Relaxed structures: RbBe2BO3F2

A uniaxial stress strained RbBe2BO3F2 along [0001]. Positive strain is tensile. The atoms and the rest of the lattice relaxed, so that the only stress is the imposed one.

RbBe2BO3F2 (R32), relaxed in PBEsol (Quantum ESPRESSO):
{"group": "R32", "cell": {"a": 4.447, "c": 19.869}, "sites": [["B", "3a", 0, 0, 0], ["Be", "6c", 0, 0, 0.3048], ["F", "6c", 0, 0, 0.2275], ["O", "9d", 0, 0.3093, 0], ["Rb", "3b", 0, 0, 0.5]]}

RbBe2BO3F2 (R32), -1% uniaxial strain along [0001], relaxed in PBEsol (Quantum ESPRESSO):
{"group": "R32", "cell": {"a": 4.451, "c": 19.671}, "sites": [["B", "3b", 0, 0, 0.5], ["Be", "6c", 0, 0, 0.1954], ["F", "6c", 0, 0, 0.2733], ["O", "9e", 0, 0.3091, 0.5], ["Rb", "3a", 0, 0, 0]]}

RbBe2BO3F2 (R32), -2% uniaxial strain along [0001], relaxed in PBEsol (Quantum ESPRESSO):
{"group": "R32", "cell": {"a": 4.454, "c": 19.472}, "sites": [["B", "3a", 0, 0, 0], ["Be", "6c", 0, 0, 0.3044], ["F", "6c", 0, 0, 0.2258], ["O", "9d", 0, 0.3089, 0], ["Rb", "3b", 0, 0, 0.5]]}

RbBe2BO3F2 (R32), -3% uniaxial strain along [0001], relaxed in PBEsol (Quantum ESPRESSO):
{"group": "R32", "cell": {"a": 4.458, "c": 19.274}, "sites": [["B", "3a", 0, 0, 0], ["Be", "6c", 0, 0, 0.3042], ["F", "6c", 0, 0, 0.2249], ["O", "9d", 0, 0.3088, 0], ["Rb", "3b", 0, 0, 0.5]]}

RbBe2BO3F2 (R32), -3% uniaxial strain along [0001], other dimensions held, relaxed in PBEsol (Quantum ESPRESSO):
{"group": "R32", "cell": {"a": 4.447, "c": 19.274}, "sites": [["B", "3b", 0, 0, 0.5], ["Be", "6c", 0, 0, 0.1959], ["F", "6c", 0, 0, 0.2752], ["O", "9e", 0, 0.3092, 0.5], ["Rb", "3a", 0, 0, 0]]}
